Relaxed structures: Zr4NiPd3Bi4

In Zr4NiPd3Bi4, every Bi atom was replaced by P, Sn or Sb. Each began in the structure of Zr4NiPd3Bi4, and the atoms and the lattice relaxed within its symmetry.

Zr4NiPd3Bi4 (Fmm2), unstable to distortion according to a learned potential, relaxed in r2SCAN+rVV10 (VASP):
{"group": "Fmm2", "cell": {"a": 6.538, "b": 8.461, "c": 20.565}, "sites": [["Bi", "4a", 0, 0, 0.4509], ["Bi", "4a", 0, 0, 0.9571], ["Bi", "8c", 0, 0.2481, 0.7981], ["Ni", "4a", 0, 0, 0.0876], ["Pd", "4a", 0, 0, 0.5876], ["Pd", "8c", 0, 0.2424, 0.161], ["Zr", "8b", 0.25, 0.25, 0.0475], ["Zr", "8d", 0.249, 0, 0.2018]]}

Zr4NiPd3P4 (Fmm2), unstable to distortion according to a learned potential, relaxed in rev-vdW-DF2 (VASP):
{"group": "Fmm2", "cell": {"a": 6.84, "b": 7.19, "c": 18.233}, "sites": [["Ni", "4a", 0, 0, 0.0619], ["P", "4a", 0, 0, 0.4546], ["P", "4a", 0, 0, 0.9397], ["P", "8c", 0, 0.2479, 0.3021], ["Pd", "4a", 0, 0, 0.587], ["Pd", "8c", 0, 0.205, 0.1684], ["Zr", "8b", 0.25, 0.25, 0.4998], ["Zr", "8d", 0.2451, 0, 0.7581]]}

Zr4NiPd3Sn4 (Fmm2), unstable to distortion according to a learned potential, relaxed in rev-vdW-DF2 (VASP):
{"group": "Fmm2", "cell": {"a": 6.393, "b": 8.381, "c": 19.02}, "sites": [["Ni", "4a", 0, 0, 0.0835], ["Pd", "4a", 0, 0, 0.5832], ["Pd", "8c", 0, 0.2433, 0.1647], ["Sn", "4a", 0, 0, 0.4363], ["Sn", "4a", 0, 0, 0.9447], ["Sn", "8c", 0, 0.2467, 0.812], ["Zr", "8b", 0.25, 0.25, 0.0372], ["Zr", "8d", 0.2497, 0, 0.7123]]}

Zr4NiPd3Sb4 (Fmm2), relaxed in rev-vdW-DF2 (VASP):
{"group": "Fmm2", "cell": {"a": 6.285, "b": 8.486, "c": 19.928}, "sites": [["Ni", "4a", 0, 0, 0.0856], ["Pd", "4a", 0, 0, 0.5877], ["Pd", "8c", 0, 0.2408, 0.1609], ["Sb", "4a", 0, 0, 0.4491], ["Sb", "4a", 0, 0, 0.9543], ["Sb", "8c", 0, 0.249, 0.7999], ["Zr", "8b", 0.25, 0.25, 0.0382], ["Zr", "8d", 0.2495, 0, 0.7127]]}
